Relaxed structures: Al2PAs

Films of Al2PAs with (010) faces were cut to different thicknesses. Each has the bulk's composition, and bare surfaces. Indices refer to the conventional cell of the ordered crystal (Cm). On the cubic axes of the simpler crystal in which P and As aren't told apart, (010) is of the type {110}. The in-plane lattice was held at the bulk's, and all atoms relaxed.

The (010) surface of Al2PAs (Cm), 4.0 Å film, relaxed in PBE (GPAW):
16
Lattice="6.8853 -0.0001 0 -2.2962 12.9773 0 0 0 14.9858" pbc="T T F"
As -1.326 8.75 6.168
As 3.247 12.066 6.17
P 3.243 2.334 6.421
P 0.964 5.516 6.42
Al 3.612 0.165 7.234
Al 3.611 9.854 7.167
Al 1.355 3.389 7.332
Al -0.941 6.59 7.266
Al 0.207 0.101 7.72
Al 0.207 9.878 7.653
Al 4.759 3.366 7.819
Al 2.464 6.654 7.752
P 2.095 8.823 8.564
P -0.184 12.005 8.566
As -0.177 2.262 8.818
As 4.395 5.577 8.816

The (010) surface of Al2PAs (Cm), 6.0 Å film, relaxed in PBE (GPAW):
24
Lattice="6.8853 -0.0001 0 -2.2962 12.9773 0 0 0 16.9716" pbc="T T F"
As -1.099 8.951 6.238
As 3.414 12.172 6.236
P 3.403 2.416 6.349
P 1.191 5.684 6.352
Al 3.553 0.144 6.906
Al 1.354 3.408 6.887
Al -0.898 6.598 6.869
Al 3.592 9.824 6.891
As -0.176 2.306 8.486
Al 4.323 3.057 8.486
As 4.434 5.557 8.486
Al 2.077 6.389 8.486
P 2.134 8.813 8.486
Al -0.15 9.626 8.486
P -0.174 12.051 8.486
Al 4.399 12.781 8.486
Al 3.553 0.144 10.066
Al 1.354 3.408 10.084
Al -0.898 6.598 10.103
Al 3.592 9.824 10.08
P 3.403 2.416 10.623
P 1.191 5.684 10.62
As -1.099 8.951 10.734
As 3.414 12.172 10.736

The (010) surface of Al2PAs (Cm), 7.9 Å film, relaxed in PBE (GPAW):
32
Lattice="6.8853 -0.0001 0 -2.2962 12.9773 0 0 0 18.9573" pbc="T T F"
As -1.112 8.946 6.204
As 3.426 12.164 6.202
P 3.418 2.422 6.349
P 1.179 5.692 6.351
Al 3.634 0.184 7.016
Al 1.411 3.448 6.991
Al -0.871 6.635 6.973
Al 3.645 9.86 7.006
Al -0.078 9.683 8.342
Al 4.51 12.85 8.329
Al 4.413 3.116 8.384
Al 2.125 6.435 8.395
As -0.108 2.35 8.541
As 4.465 5.593 8.544
P 2.168 8.84 8.538
P -0.103 12.089 8.534
P 3.316 2.351 10.419
P 1.045 5.6 10.423
As -1.257 8.839 10.416
As 3.317 12.081 10.413
Al 1.07 3.194 10.615
Al 5.658 6.362 10.628
Al 3.265 9.604 10.574
Al 0.977 12.924 10.563
Al 2.486 6.673 11.942
Al 0.277 0.146 11.984
Al 4.793 3.371 11.952
Al 0.262 9.937 11.966
P 2.27 8.911 12.608
P 0.031 12.18 12.606
As 0.036 2.458 12.753
As 4.574 5.675 12.755

The (010) surface of Al2PAs (Cm), 9.9 Å film, relaxed in PBE (GPAW):
40
Lattice="6.8853 -0.0001 0 -2.2962 12.9773 0 0 0 20.9431" pbc="T T F"
As -1.078 8.975 6.221
As 3.447 12.184 6.225
P 3.451 2.442 6.372
P 1.224 5.719 6.367
Al -0.838 6.653 6.937
Al 3.646 0.199 7.003
Al 1.435 3.466 6.96
Al 3.666 9.874 6.987
Al 4.425 3.121 8.432
Al 2.153 6.446 8.435
Al -0.066 9.694 8.383
Al 4.508 12.856 8.377
As -0.104 2.355 8.473
As 4.483 5.597 8.474
P 2.179 8.846 8.503
P -0.106 12.095 8.502
P 3.354 2.373 10.472
Al 1.106 3.224 10.472
P 1.115 5.639 10.472
Al 5.724 6.402 10.472
As -1.194 8.891 10.472
Al 3.304 9.629 10.472
As 3.349 12.115 10.472
Al 0.987 12.938 10.472
P 2.179 8.846 12.44
P -0.106 12.095 12.442
As -0.104 2.355 12.47
Al 4.425 3.121 12.511
As 4.483 5.597 12.469
Al 2.153 6.446 12.508
Al -0.066 9.694 12.56
Al 4.508 12.856 12.566
Al 3.646 0.199 13.94
Al 1.435 3.466 13.983
Al -0.838 6.653 14.007
Al 3.666 9.874 13.956
P 3.451 2.442 14.571
P 1.224 5.719 14.576
As -1.078 8.975 14.722
As 3.447 12.184 14.718
